Relaxed structures: MgCdZn4O6

One point defect at a time was put into MgCdZn4O6: O vacancy (site 3 of 4); Mg-on-Zn antisite (site 2 of 2); Cd-on-Zn antisite (site 2 of 2). The perfect cell has 24 atoms. Its lattice was held, and the atoms relaxed.

MgCdZn4O6 (P2/m), relaxed in PBEsol (VASP):
{"group": "P2/m", "cell": {"a": 5.352, "b": 3.069, "c": 7.508, "beta": 90.05}, "sites": [["Cd", "1e", 0.5, 0.5, 0], ["Mg", "1a", 0, 0, 0], ["O", "1c", 0, 0, 0.5], ["O", "1h", 0.5, 0.5, 0.5], ["O", "2m", 0.3163, 0, 0.1836], ["O", "2n", 0.1518, 0.5, 0.8302], ["Zn", "2m", 0.3322, 0, 0.663], ["Zn", "2n", 0.1645, 0.5, 0.3396]]}

A neutral O vacancy (site 3 of 4) in MgCdZn4O6 (P2/m), 24-atom cell, relaxed in PBEsol (VASP):
{"group": "C2/m", "cell": {"a": 10.704, "b": 6.137, "c": 9.216, "beta": 125.45}, "sites": [["Cd", "4g", 0, 0.2479, 0], ["Mg", "4i", 0.2499, 0, 0.0021], ["O", "2d", 0, 0.5, 0.5], ["O", "4f", 0.25, 0.25, 0.5], ["O", "4i", 0.1856, 0.5, 0.1855], ["O", "4i", 0.186, 0, 0.1877], ["O", "8j", 0.089, 0.2499, 0.8301], ["Zn", "4i", 0.0838, 0, 0.3422], ["Zn", "4i", 0.0847, 0.5, 0.3358], ["Zn", "8j", 0.1576, 0.2444, 0.6555]]}

A neutral Mg-on-Zn antisite (site 2 of 2) in MgCdZn4O6 (P2/m), 24-atom cell, relaxed in PBEsol (VASP):
24
Lattice="0 -6.1371 0 5.3519 -3.0685 -0.0025 -0.0036 3.0685 7.5079" pbc="T T T"
Cd 2.681 -1.534 0.022
O 4.563 -7.671 1.28
O 4.537 -4.603 1.275
O 1.685 -6.124 1.383
O 1.685 -3.082 1.383
Zn 3.573 -6.137 2.528
Zn 3.573 -3.069 2.528
Zn 0.881 -1.534 2.547
Mg 0.88 -4.603 2.555
O 2.65 -4.603 3.743
O 0.002 -3.083 3.746
O 2.674 -1.534 3.748
O 0.002 0.014 3.746
Zn 4.467 -4.603 4.934
Zn 1.777 -3.068 4.986
Zn 4.467 -1.534 4.962
Zn 1.777 -0.001 4.986
O 3.654 -3.074 6.127
O 3.654 0.005 6.127
O 0.811 -1.534 6.221
O 0.812 1.534 6.241
Mg -0.003 -3.068 7.503
Cd 2.673 -1.534 7.504
Mg -0.003 0 7.503

A neutral Cd-on-Zn antisite (site 2 of 2) in MgCdZn4O6 (P2/m), 24-atom cell, relaxed in PBEsol (VASP):
24
Lattice="0 -6.1371 0 5.3519 -3.0685 -0.0025 -0.0036 3.0685 7.5079" pbc="T T T"
Cd 2.678 -4.603 0.017
O 4.474 -7.671 1.206
O 1.723 -6.218 1.312
O 4.538 -4.603 1.281
O 1.723 -2.988 1.312
Zn 3.576 -6.14 2.521
Zn 3.576 -3.066 2.521
Zn 0.88 -1.534 2.546
Cd 0.885 -4.603 2.583
O 2.686 -1.534 3.743
O 5.32 -6.053 3.815
O 2.761 -4.603 3.82
O 5.32 -3.153 3.815
Zn 4.468 -4.603 5
Zn 1.781 -3.045 4.999
Zn 4.455 -1.534 4.959
Zn 1.781 -0.023 4.999
O 3.653 -3.038 6.132
O 3.653 -0.031 6.132
O 0.788 1.534 6.193
O 0.816 -1.534 6.261
Cd 2.667 -4.603 7.427
Mg 5.34 -3.059 7.488
Mg 5.34 -0.01 7.488
